Crystal record: Ga3Al3As3Sb2P (P31m)

Ga3Al3As3Sb2P was built from GaAlAsSb (P3m1; itself made from GaSb by substitution) by replacing 33.3% of the Sb by P in an ordered pattern.

How was it computed?
The geometry is from r2SCAN (VASP, 450 eV cutoff) under symmetry constraints. Single-point runs followed with the hybrid PBEsol0 (VASP). Values from PBEsol (VASP) follow a separate relaxation.

Computing times, on virtual CPUs of a shared Intel Xeon server
Method | k-points | One run
r2SCAN (VASP) | 4×4×4 | 4.1 min on 1 CPU
PBEsol (VASP) | 4×4×4 | 1.7 min on 1 CPU
r2SCAN+D3(BJ) (VASP) | 4×4×4 | 3.6 min on 2 CPUs
PBEsol0 (VASP) | 2×2×2 | 5.4 min on 1 CPU
One run is the wall time to compute the 12-atom cell from scratch, at fixed geometry with those k-points, plus any analysis of its bands, orbitals and charges, which differs between methods.

The PBEsol0 k-mesh misses a band edge, which was reached by a step of 0.10 eV along the r2SCAN bands. The formation energy's elemental references include orthorhombic P.

Where are the atoms?
Trigonal, P31m (No. 157), with a = 7.069 Å, c = 6.728 Å
Al 1a (0, 0, 0.517), 2b (1/3, 2/3, 0.478)
Ga 3c (0, 0.6926, 0.009)
As 3c (0, 0.6750, 0.376)
P 1a (0, 0, 0.876)
Sb 2b (1/3, 2/3, 0.874)

What does the calculation predict?
Property | r2SCAN | PBEsol0 | PBEsol
Band gap (eV) | 1.24 | 2.28 | 0.89
Formation energy (eV/atom) | −0.434 | n/a | −0.288
Volume per atom (Å³) | 24.26 | n/a | 24.15
Bulk modulus (GPa) | n/a | n/a | 67

What is known of its stability?
At 0 K, r2SCAN finds no imaginary vibration at the zone centre. Its r2SCAN energy of mixing from GaAlAsSb and GaAlAsP in the P3m1 structure is −5 meV/atom.